Relaxed structures: NaGe2N3

In NaGe2N3, one N atom in 18 (4-fold site) was replaced by O or Si. All runs used one cell of 36 atoms, in which the atoms and the lattice relaxed.

O substituting for N (4-fold site) in NaGe2N3 (Cmc21), 1 in 18, relaxed in PBE:
36
Lattice="-2.9409 -5.0041 -5.227 -2.9409 5.0041 -5.227 5.8812 0 -5.2267" pbc="T T T"
N -1.548 0 -13.333
N 2.15 -2.933 -11.078
N -0.759 -2.075 -11.101
N -0.759 2.075 -11.101
N 2.15 2.933 -11.078
N -4.344 0 -10.682
N 1.553 0 -10.692
Na -1.979 0 -10.485
Ge 0.939 -1.672 -10.325
Ge 0.939 1.672 -10.325
N -2.151 -2.938 -8.462
N 3.727 -2.925 -8.473
N 0.792 -2.072 -8.466
N 0.792 2.072 -8.466
N -2.151 2.938 -8.462
N 3.727 2.925 -8.473
N -1.515 0 -8.096
Na -3.88 0 -7.865
Na 1.979 0 -7.872
Ge 2.025 -3.332 -7.734
Ge -0.912 -1.677 -7.718
Ge -0.912 1.677 -7.718
Ge 2.025 3.332 -7.734
N -0.789 -2.073 -5.858
N -0.789 2.073 -5.858
O 1.472 0 -5.442
Na 3.862 0 -5.26
Na -1.984 0 -5.233
Ge -2.029 -3.33 -5.101
Ge 0.906 -1.775 -5.093
Ge 0.906 1.775 -5.093
Ge -2.029 3.33 -5.101
N -1.547 0 -2.83
Na 1.983 0 -2.59
Ge -0.931 -1.679 -2.481
Ge -0.931 1.679 -2.481

Si substituting for N (4-fold site) in NaGe2N3 (Cmc21), 1 in 18, spin-polarized, relaxed in PBE:
36
Lattice="-2.9284 -5.0964 -5.2284 -2.9284 5.0964 -5.2284 5.9145 0 -5.2608" pbc="T T T"
N -1.512 0 -13.392
N 2.15 -2.922 -11.119
N -0.81 -1.886 -11.068
N -0.81 1.886 -11.068
N 2.15 2.922 -11.119
N 1.633 0 -10.655
N -4.507 0 -10.634
Ge 0.923 -1.673 -10.352
Na -2.101 0 -10.359
Ge 0.923 1.673 -10.352
N 3.69 -2.93 -8.484
N 0.783 -2.145 -8.491
N 0.783 2.145 -8.491
N 3.69 2.93 -8.484
N -2.201 -2.798 -8.444
Na 2.322 0 -8.4
N -2.201 2.798 -8.444
N -1.477 0 -7.926
Na -3.89 0 -7.813
Ge 1.996 -3.416 -7.724
Ge -0.872 -1.699 -7.67
Ge -0.872 1.699 -7.67
Ge 1.996 3.416 -7.724
N -0.791 -2.263 -5.854
N -0.791 2.263 -5.854
Si 1.821 0 -5.837
Na -1.812 0 -5.35
Na 4.398 0 -5.258
Ge -2.086 -3.372 -5.069
Ge 0.891 -1.941 -5.052
Ge 0.891 1.941 -5.052
Ge -2.086 3.372 -5.069
N -1.249 0 -2.963
Na 1.895 0 -2.619
Ge -0.928 -1.737 -2.475
Ge -0.928 1.737 -2.475
